Relaxed structures: YGaO3

In YGaO3, one O atom in 18 (site 3 of 4) was replaced by P, S or Se. All runs used one cell of 30 atoms, in which the atoms and the lattice relaxed.

P substituting for O (site 3 of 4) in YGaO3 (P63cm), 1 in 18, spin-polarized, relaxed in HSE06:
30
Lattice="6.2504 0 0.0972 -3.1252 5.223 -0.0486 0.1864 0 11.7601" pbc="T T T"
Y 3.116 1.829 0.427
Y -0.009 3.39 0.378
O 2.066 3.569 1.221
O 5.191 1.65 1.27
P -1.709 5.221 1.804
O 0.308 3.352 3.128
Ga -0.906 1.824 3.194
O 3.434 1.867 3.177
Ga 2.219 3.396 3.242
Ga -0.305 5.221 3.454
O 2.75 5.221 3.498
O -0.943 1.901 5.161
O 2.182 3.318 5.21
O -0.719 5.221 5.2
Y -3.012 5.221 5.788
Y 3.294 1.773 6.432
Y 0.169 3.446 6.383
O 1.132 1.577 7.203
O -1.993 3.642 7.155
O 1.354 5.221 7.179
O 3.245 1.741 8.902
O 0.119 3.478 8.853
Ga 1.112 5.221 9.049
Ga 1.147 1.738 9.054
Ga 4.272 3.481 9.103
O 3.147 5.221 9.332
O 1.256 1.82 10.916
O 4.381 3.4 10.965
O 0.929 5.221 10.954
Y 3.083 5.221 11.607

P substituting for O (site 3 of 4) in YGaO3 (P63cm), 1 in 18, spin-polarized, relaxed in PBEsol:
30
Lattice="6.2431 0 0.0975 -3.1216 5.2053 -0.0487 0.1872 0 11.7345" pbc="T T T"
Y -0.011 3.388 0.413
Y 3.111 1.813 0.462
O 2.069 3.575 1.221
O 5.19 1.626 1.269
P -1.748 5.203 1.813
O 3.425 1.858 3.129
O 0.304 3.343 3.081
Ga -0.905 1.817 3.181
Ga 2.217 3.384 3.23
Ga -0.327 5.203 3.439
O 2.805 5.203 3.49
O -0.95 1.896 5.144
O 2.172 3.306 5.192
O -0.717 5.203 5.198
Y -3.001 5.203 5.775
Y 3.289 1.766 6.425
Y 0.168 3.435 6.376
O -1.991 3.634 7.13
O 1.131 1.567 7.179
O 1.364 5.203 7.156
O 0.113 3.465 8.818
O 3.235 1.737 8.866
Ga 1.153 1.732 9.042
Ga 1.109 5.203 9.034
Ga 4.274 3.469 9.091
O 3.15 5.203 9.31
O 1.263 1.822 10.913
O 0.921 5.203 10.938
O 4.385 3.379 10.961
Y 3.081 5.203 11.574

P substituting for O (site 3 of 4) in YGaO3 (P63cm), 1 in 18, spin-polarized, relaxed in r2SCAN:
30
Lattice="6.2591 0 0.0953 -3.1295 5.2278 -0.0476 0.183 0 11.7699" pbc="T T T"
Y 3.123 1.828 0.436
Y -0.007 3.396 0.389
O 2.073 3.58 1.229
O 5.203 1.643 1.276
P -1.706 5.226 1.804
O 0.305 3.35 3.12
Ga -0.913 1.826 3.197
O 3.435 1.874 3.168
Ga 2.216 3.398 3.244
Ga -0.306 5.226 3.451
O 2.736 5.226 3.508
O -0.952 1.91 5.161
O 2.177 3.314 5.208
O -0.722 5.226 5.199
Y -3.017 5.226 5.79
Y 3.295 1.775 6.439
Y 0.166 3.449 6.391
O 1.13 1.573 7.211
O -1.999 3.651 7.163
O 1.36 5.226 7.186
O 3.247 1.744 8.906
O 0.117 3.48 8.858
Ga 1.149 1.739 9.063
Ga 4.279 3.485 9.111
Ga 1.111 5.226 9.057
O 3.15 5.226 9.336
O 1.261 1.826 10.926
O 4.39 3.398 10.973
O 0.924 5.226 10.96
Y 3.087 5.226 11.613

S substituting for O (site 3 of 4) in YGaO3 (P63cm), 1 in 18, relaxed in HSE06:
30
Lattice="6.2065 0 0.0611 -3.1032 5.3333 -0.0305 0.117 0 11.6121" pbc="T T T"
Y 3.131 1.867 0.399
Y 0.028 3.467 0.368
O 5.201 1.683 1.211
O 2.097 3.65 1.18
S 1.639 0 1.8
O 3.325 2.032 3.045
O 0.222 3.301 3.015
Ga -1.003 1.897 3.15
Ga 2.1 3.437 3.181
Ga 3.085 0 3.454
O 5.002 0 3.506
O 2.327 0 5.113
O -0.943 1.947 5.12
O 2.16 3.387 5.15
Y 6.261 0 5.84
Y 3.231 1.81 6.335
Y 0.127 3.524 6.305
O 4.396 0 7.113
O 1.077 1.609 7.109
O -2.026 3.725 7.079
O 3.217 1.788 8.793
O 0.114 3.545 8.763
Ga -1.978 3.565 8.926
Ga 4.207 0 8.98
Ga 1.125 1.768 8.956
O 6.222 0 9.258
O 1.22 1.84 10.811
O -1.883 3.493 10.781
O 4.008 0 10.861
Y 6.154 0 11.559

S substituting for O (site 3 of 4) in YGaO3 (P63cm), 1 in 18, relaxed in PBEsol:
30
Lattice="6.1877 0 0.0594 -3.0939 5.3211 -0.0297 0.1137 0 11.5921" pbc="T T T"
Y 3.121 1.857 0.419
Y 0.027 3.464 0.389
O 5.193 1.665 1.208
O 2.099 3.656 1.179
S 1.605 0 1.811
O 3.317 2.01 3
O 0.223 3.311 2.97
Ga -0.986 1.893 3.142
Ga 2.108 3.428 3.172
Ga 3.073 0 3.45
O 5.011 0 3.538
O 2.314 0 5.115
O -0.949 1.963 5.106
O 2.145 3.358 5.136
Y 6.234 0 5.8
Y 3.216 1.803 6.333
Y 0.122 3.518 6.304
O 4.394 0 7.088
O 1.062 1.598 7.087
O -2.032 3.723 7.057
O 0.107 3.54 8.735
O 3.201 1.781 8.765
Ga 1.12 1.76 8.943
Ga -1.974 3.561 8.913
Ga 4.189 0 8.965
O 6.204 0 9.246
O 1.218 1.843 10.806
O -1.876 3.478 10.776
O 3.984 0 10.853
Y 6.135 0 11.532

S substituting for O (site 3 of 4) in YGaO3 (P63cm), 1 in 18, relaxed in r2SCAN:
30
Lattice="6.2132 0 0.0621 -3.1066 5.3369 -0.031 0.1189 0 11.6178" pbc="T T T"
Y 3.132 1.865 0.407
Y 0.025 3.472 0.376
O 5.207 1.678 1.219
O 2.101 3.659 1.188
S 1.625 0 1.819
O 3.332 2.03 3.039
O 0.226 3.307 3.008
Ga -0.999 1.899 3.151
Ga 2.107 3.438 3.182
Ga 3.092 0 3.453
O 5.014 0 3.517
O 2.333 0 5.114
O -0.946 1.958 5.114
O 2.16 3.379 5.145
Y 6.27 0 5.824
Y 3.235 1.81 6.341
Y 0.129 3.527 6.31
O 4.411 0 7.116
O 1.076 1.604 7.113
O -2.03 3.733 7.082
O 3.221 1.789 8.798
O 0.115 3.548 8.767
Ga -1.98 3.57 8.93
Ga 4.213 0 8.985
Ga 1.127 1.767 8.961
O 6.23 0 9.263
O 1.225 1.845 10.817
O -1.882 3.492 10.786
O 4.009 0 10.866
Y 6.163 0 11.563

Se substituting for O (site 3 of 4) in YGaO3 (P63cm), 1 in 18, relaxed in HSE06:
30
Lattice="6.2425 0 0.0832 -3.1213 5.3214 -0.0416 0.1599 0 11.6605" pbc="T T T"
Y 3.148 1.873 0.399
Y 0.026 3.448 0.358
O 5.212 1.684 1.209
O 2.09 3.638 1.168
Se 1.532 0 1.917
O 0.263 3.281 3.038
O 3.384 2.04 3.079
Ga -0.981 1.897 3.159
Ga 2.141 3.425 3.2
Ga 3.157 0 3.522
O 5.049 0 3.537
O -0.912 1.938 5.142
O 2.397 0 5.18
O 2.209 3.383 5.183
Y 0.094 0 5.809
Y 0.167 3.514 6.334
Y 3.288 1.808 6.376
O 1.124 1.604 7.144
O -1.997 3.717 7.102
O 4.463 0 7.158
O 3.264 1.784 8.835
O 0.143 3.537 8.793
Ga 4.251 0 9.021
Ga 1.158 1.768 8.988
Ga 4.279 3.553 9.029
O 6.272 0 9.302
O 1.258 1.829 10.843
O -1.864 3.492 10.802
O 4.049 0 10.908
Y 6.194 0 11.58

Se substituting for O (site 3 of 4) in YGaO3 (P63cm), 1 in 18, relaxed in PBEsol:
30
Lattice="6.2252 0 0.0816 -3.1126 5.3088 -0.0408 0.1568 0 11.6323" pbc="T T T"
Y 3.138 1.864 0.423
Y 0.025 3.445 0.383
O 5.205 1.664 1.206
O 2.093 3.645 1.166
Se 1.491 0 1.935
O 3.376 2.016 3.025
O 0.264 3.293 2.984
Ga -0.964 1.894 3.148
Ga 2.149 3.415 3.188
Ga 3.146 0 3.515
O 5.055 0 3.571
O -0.917 1.957 5.123
O 2.382 0 5.178
O 2.195 3.352 5.163
Y 0.088 0 5.764
Y 0.162 3.508 6.329
Y 3.274 1.801 6.369
O 4.463 0 7.127
O 1.11 1.593 7.116
O -2.003 3.716 7.075
O 3.248 1.777 8.8
O 0.135 3.532 8.759
Ga -1.957 3.55 8.928
Ga 4.234 0 8.999
Ga 1.155 1.759 8.969
O 6.257 0 9.282
O 1.258 1.832 10.833
O -1.855 3.476 10.793
O 4.026 0 10.893
Y 6.177 0 11.546

Se substituting for O (site 3 of 4) in YGaO3 (P63cm), 1 in 18, relaxed in r2SCAN:
30
Lattice="6.2516 0 0.0831 -3.1258 5.3262 -0.0416 0.1599 0 11.6594" pbc="T T T"
Y 3.15 1.872 0.408
Y 0.024 3.454 0.366
O 5.221 1.679 1.217
O 2.095 3.647 1.176
Se 1.522 0 1.932
O 0.264 3.287 3.027
O 3.39 2.039 3.069
Ga -0.98 1.9 3.158
Ga 2.146 3.426 3.199
Ga 3.164 0 3.518
O 5.059 0 3.548
O -0.917 1.951 5.133
O 2.401 0 5.177
O 2.208 3.376 5.175
Y 0.096 0 5.787
Y 0.166 3.518 6.336
Y 3.292 1.808 6.378
O 1.122 1.6 7.143
O -2.004 3.727 7.101
O 4.478 0 7.156
O 3.268 1.786 8.834
O 0.142 3.54 8.792
Ga -1.966 3.559 8.946
Ga 4.257 0 9.02
Ga 1.16 1.767 8.988
O 6.282 0 9.3
O 1.262 1.834 10.844
O -1.864 3.492 10.803
O 4.051 0 10.907
Y 6.204 0 11.579
